Relaxed structures: Ga4TeSeS2

One point defect at a time was put into a sheet of Ga4TeSeS2: Ga vacancy (next to 1 Ga, 2 S and 1 Te); Ga vacancy (next to 1 Ga, 2 S and 1 Se); S-on-Se antisite. The perfect cell has 32 atoms. Its lattice was held, and the atoms relaxed.

A sheet of Ga4TeSeS2, relaxed in PBEsol (GPAW):
32
Lattice="7.5088 6.4575 0 -7.5088 6.4575 0 0 0 17.9717" pbc="T T F"
Te 0 2.177 6.376
Te -3.754 8.634 6.376
Te 0 8.634 6.376
Te 3.754 8.634 6.376
S -5.632 5.413 6.76
S -1.877 5.413 6.76
S 1.877 5.413 6.76
S 5.632 5.413 6.76
Ga -3.754 4.394 7.789
Ga 0 4.394 7.789
Ga 3.754 4.394 7.789
Ga -5.632 7.508 7.8
Ga -1.877 7.508 7.8
Ga 1.877 7.508 7.8
Ga 5.632 7.508 7.8
Ga 0 10.851 7.789
Ga -3.754 4.377 10.235
Ga 0 4.377 10.235
Ga 3.754 4.377 10.235
Ga -5.632 7.542 10.238
Ga -1.877 7.542 10.238
Ga 1.877 7.542 10.238
Ga 5.632 7.542 10.238
Ga 0 10.834 10.235
S -5.632 5.415 11.275
S -1.877 5.415 11.275
S 1.877 5.415 11.275
S 5.632 5.415 11.275
Se 0 2.191 11.414
Se -3.754 8.648 11.414
Se 0 8.648 11.414
Se 3.754 8.648 11.414

A neutral Ga vacancy (next to 1 Ga, 2 S and 1 Te) in a sheet of Ga4TeSeS2, 32-atom cell, relaxed in PBEsol (GPAW):
31
Lattice="7.5088 6.4575 0 -7.5088 6.4575 0 0 0 17.9717" pbc="T T F"
Te 0 8.713 6.326
Te -3.832 8.691 6.356
Te 3.832 8.691 6.356
S -2.009 5.429 6.647
S 2.009 5.429 6.647
S -5.761 5.622 6.772
S 5.761 5.622 6.772
Te 0 3.158 7.583
Ga -3.844 4.525 7.671
Ga 3.844 4.525 7.671
Ga -1.893 7.455 7.668
Ga 1.893 7.455 7.668
Ga 0 10.907 7.805
Ga -5.637 7.659 7.953
Ga 5.637 7.659 7.953
Ga 0 4.032 10.136
Ga -3.818 4.263 10.111
Ga 3.818 4.263 10.111
Ga -1.858 7.468 10.099
Ga 1.858 7.468 10.099
Ga 0 10.752 10.25
Ga -5.597 7.408 10.376
Ga 5.597 7.408 10.376
S -1.819 5.249 11.003
S 1.819 5.249 11.003
S -5.611 5.268 11.334
S 5.611 5.268 11.334
Se 0 8.52 11.347
Se -3.673 8.57 11.393
Se 3.673 8.57 11.393
Se 0 2.029 11.546

A neutral Ga vacancy (next to 1 Ga, 2 S and 1 Se) in a sheet of Ga4TeSeS2, 32-atom cell, relaxed in PBEsol (GPAW):
31
Lattice="7.5088 6.4575 0 -7.5088 6.4575 0 0 0 17.9717" pbc="T T F"
Te 0 2.061 6.231
Te -3.628 8.545 6.382
Te 0 8.469 6.409
Te 3.628 8.545 6.382
S -5.61 5.257 6.684
S 5.61 5.257 6.684
S -1.777 5.212 7.124
S 1.777 5.212 7.124
Ga -5.6 7.37 7.622
Ga 5.6 7.37 7.622
Ga 0 10.744 7.752
Ga -3.829 4.266 7.918
Ga 3.829 4.266 7.918
Ga 0 3.962 8.033
Ga -1.843 7.416 7.984
Ga 1.843 7.416 7.984
Ga -5.611 7.715 10.036
Ga 5.611 7.715 10.036
Ga 0 10.899 10.2
Se 0 2.922 10.331
Ga -3.789 4.549 10.356
Ga 3.789 4.549 10.356
Ga -1.897 7.56 10.415
Ga 1.897 7.56 10.415
S -5.744 5.64 11.197
S 5.744 5.64 11.197
S -1.957 5.479 11.319
S 1.957 5.479 11.319
Se -3.835 8.75 11.4
Se 3.835 8.75 11.4
Se 0 8.77 11.482

A neutral S-on-Se antisite in a sheet of Ga4TeSeS2, 32-atom cell, relaxed in PBEsol (GPAW):
32
Lattice="7.5088 6.4575 0 -7.5088 6.4575 0 0 0 17.9717" pbc="T T F"
Te 0 2.179 6.347
Te -3.75 8.634 6.39
Te 0 8.63 6.391
Te 3.75 8.634 6.39
S -5.634 5.415 6.765
S -1.878 5.411 6.769
S 1.878 5.411 6.769
S 5.634 5.415 6.765
Ga -3.759 4.398 7.798
Ga 0 4.38 7.784
Ga 3.759 4.398 7.798
Ga -5.646 7.515 7.794
Ga -1.877 7.503 7.815
Ga 1.877 7.503 7.815
Ga 5.646 7.515 7.794
Ga 0 10.852 7.796
Ga 0 4.331 10.23
Ga -3.764 4.386 10.244
Ga 3.764 4.386 10.244
Ga -5.67 7.569 10.234
Ga 5.67 7.569 10.234
Ga 0 10.838 10.242
Ga -1.879 7.528 10.254
Ga 1.879 7.528 10.254
S 0 2.192 11.271
S -5.643 5.44 11.278
S -1.867 5.39 11.28
S 1.867 5.39 11.28
S 5.643 5.44 11.278
Se -3.771 8.648 11.412
Se 0 8.648 11.423
Se 3.771 8.648 11.412
